Crystal record: TeSeO4 (Pmc21)

TeSeO4 was built from SeO2 (Pmc21) by replacing 50% of the Se by Te in an ordered pattern.

We optimised the atoms and lattice with plane-wave r2SCAN+D3(BJ) in our DFT code, keeping the symmetry. For comparison we relaxed it with the hybrid HSE06+D3(BJ) (our DFT code) and rVV10 (our DFT code).

Computing times, on virtual CPUs of a shared AMD EPYC server
Method | k-points | One run
r2SCAN+D3(BJ) (our DFT code) | 5×5×3 | 63 s on 1 CPU
r2SCAN+D3(BJ) (VASP) | 5×5×3 | not given
rVV10 (our DFT code) | 5×5×3 | 42 s on 1 CPU
r2SCAN+rVV10 (VASP) | 5×5×3 | not given
SCAN+rVV10 (VASP) | 5×5×3 | not given
DD-r2SCANH (our DFT code) | 3×3×2 | 78 s on 1 CPU
HSE06+D3(BJ) (our DFT code) | 4×4×2 | 89 s on 1 CPU
One run is the wall time to compute the 12-atom cell from scratch, at fixed geometry with those k-points, plus any analysis of its bands, orbitals and charges, which differs between methods. One run of DD-r2SCANH (our DFT code) leaves out the run for its permittivity. Semilocal runs correct the energies, forces and stresses of HSE06+D3(BJ) (our DFT code) for a coarse k-mesh, and a single run's time leaves them out.

A machine-learned potential finds that this structure, once disturbed, distorts and gains at least 7 meV per atom. Spin-orbit coupling is left out of the properties listed below, though the crystal holds Te. HSE06+D3(BJ) (our DFT code): In tests on layered crystals, this functional made a layer's own lattice about 1% too small, and put the layers about 3% too close. The HSE06+D3(BJ) k-mesh is coarse, which can put its gap about 0.05 eV off.

The crystal is orthorhombic (Pmc21). Its primitive cell in POSCAR format:
TeSeO4
1.0
5.2182 0 0
0 4.2943 0
0 0 7.8878
O Se Te
8 2 2
Direct
0 0.2292 0.7129
0 0.7708 0.2129
0.5 0.3398 0.4087
0.5 0.6602 0.9087
0.2434 0.1733 0.0314
0.7566 0.8267 0.5314
0.7566 0.1733 0.0314
0.2434 0.8267 0.5314
0 0.113 0.5133
0 0.887 0.0133
0.5 0.2476 0.8527
0.5 0.7524 0.3527

At 0 K, r2SCAN+D3(BJ) finds no imaginary vibration at the zone centre, though rVV10 finds a vibration that is very soft or unstable.

Band gap (eV): r2SCAN+D3(BJ) gives 3.84, HSE06+D3(BJ) gives 4.77, rVV10 gives 3.10
Formation energy (eV/atom): r2SCAN+D3(BJ) gives −0.895, HSE06+D3(BJ) gives −0.804, rVV10 gives −0.926
Volume per atom (Å³): r2SCAN+D3(BJ) gives 14.73, HSE06+D3(BJ) gives 14.47, rVV10 gives 15.23
Harmonic-mean electron mass (m_e): r2SCAN+D3(BJ) gives 0.910, HSE06+D3(BJ) gives 0.857, rVV10 gives 0.902

In r2SCAN+D3(BJ) the gap is indirect; the valence edge is mainly O p; the conduction edge is mainly Te p and O p.